Computed properties of BaMg6Ag2Au2 (Amm2)

BaMg6Ag2Au2 was derived from BaMg6Ag4 (P-6m2) by replacing 50% of the Ag by Au in an ordered pattern.

r2SCAN: meta-GGA DFT (VASP), gave the structure
HSE06: hybrid DFT (VASP), at the r2SCAN geometry
PET-OMAD-S: machine-learned potential, relaxed for itself

Computing times, on virtual CPUs of a shared Intel Xeon server
Method | k-points | One run
r2SCAN (VASP) | 5×5×7 | not given
r2SCAN (GPAW) | 5×5×7 | 15 min on 8 CPUs
r2SCAN+D4 (VASP) | 5×5×7 | not given
HSE06 (VASP) | 6×6×8 | not given
PET-OMAD-S | n/a | under 1 s on 1 CPU
One run is the wall time to compute the 11-atom cell from scratch, at fixed geometry with those k-points, plus any analysis of its bands, orbitals and charges, which differs between methods. HSE06 (VASP) takes its exact exchange from every second k-point along each axis.

HSE06 tends to make a metal's bands too wide and its moments too large, so a GGA is often nearer to measurement. The density of states is a broadened average over interpolated bands, and can be 20% or more from the value at the Fermi level itself.

data_BaMg6Ag2Au2
_symmetry_space_group_name_H-M 'Amm2'
_symmetry_Int_Tables_number 38
_cell_length_a 4.453
_cell_length_b 7.948
_cell_length_c 13.744
_cell_angle_alpha 90
_cell_angle_beta 90
_cell_angle_gamma 90
loop_
_atom_site_label
_atom_site_fract_x
_atom_site_fract_y
_atom_site_fract_z
Mg1 0 0.1962 0.2628
Mg2 0 0 0.4714
Mg3 0.5 0.308 0.1052
Mg4 0.5 0 0.7948
Au1 0 0 0.6693
Ag1 0.5 0.1856 0.3958
Au2 0.5 0 0.2012
Ba1 0 0 0.0023

At 0 K, PET-OMAD-S finds no imaginary vibration in a supercell of 22 atoms. Its r2SCAN energy of mixing from BaMg6Ag4 and BaMg6Au4 in the P-6m2 structure is −12 meV/atom.

Property | Method and value
Formation energy (eV/atom) | r2SCAN gives −0.388, PET-OMAD-S gives −0.373
Volume per atom (Å³) | r2SCAN gives 22.11, PET-OMAD-S gives 21.74
Bulk modulus (GPa) | PET-OMAD-S gives 52
Density of states within 0.4 eV of E_F (states/eV per atom) | r2SCAN gives 0.49, HSE06 gives 0.41

It has no band gap in r2SCAN. It has none in HSE06 either.